Relaxed structures: InAlPAs

Biaxial strain was applied to InAlPAs in the (0001) plane. Positive strain is tensile. Indices refer to the conventional cell of the ordered crystal (P3m1). The atoms and the rest of the lattice relaxed, so that the only stress is the imposed one.

InAlPAs (P3m1), -1% biaxial strain in the (0001) plane, relaxed in PBEsol (VASP):
{"group": "P3m1", "cell": {"a": 4.038, "c": 6.73}, "sites": [["Al", "1b", "1/3", "2/3", 0.0076], ["As", "1c", "2/3", "1/3", 0.8879], ["In", "1c", "2/3", "1/3", 0.4974], ["P", "1b", "1/3", "2/3", 0.3591]]}

InAlPAs (P3m1), -0.5% biaxial strain in the (0001) plane, relaxed in PBEsol (VASP):
{"group": "P3m1", "cell": {"a": 4.058, "c": 6.712}, "sites": [["Al", "1b", "1/3", "2/3", 0.0071], ["As", "1c", "2/3", "1/3", 0.8885], ["In", "1c", "2/3", "1/3", 0.4966], ["P", "1b", "1/3", "2/3", 0.3598]]}

InAlPAs (P3m1), +0.5% biaxial strain in the (0001) plane, relaxed in PBEsol (VASP):
{"group": "P3m1", "cell": {"a": 4.099, "c": 6.677}, "sites": [["Al", "1b", "1/3", "2/3", 0.0061], ["As", "1c", "2/3", "1/3", 0.8897], ["In", "1c", "2/3", "1/3", 0.495], ["P", "1b", "1/3", "2/3", 0.3611]]}

InAlPAs (P3m1), +1% biaxial strain in the (0001) plane, relaxed in PBEsol (VASP):
{"group": "P3m1", "cell": {"a": 4.119, "c": 6.661}, "sites": [["Al", "1b", "1/3", "2/3", 0.0057], ["As", "1c", "2/3", "1/3", 0.8903], ["In", "1c", "2/3", "1/3", 0.4943], ["P", "1b", "1/3", "2/3", 0.3617]]}

InAlPAs (P3m1), +1% biaxial strain in the (0001) plane, other dimensions held, relaxed in PBEsol (VASP):
{"group": "P3m1", "cell": {"a": 4.119, "c": 6.695}, "sites": [["Al", "1b", "1/3", "2/3", 0.0062], ["As", "1c", "2/3", "1/3", 0.8899], ["In", "1c", "2/3", "1/3", 0.4946], ["P", "1b", "1/3", "2/3", 0.3613]]}
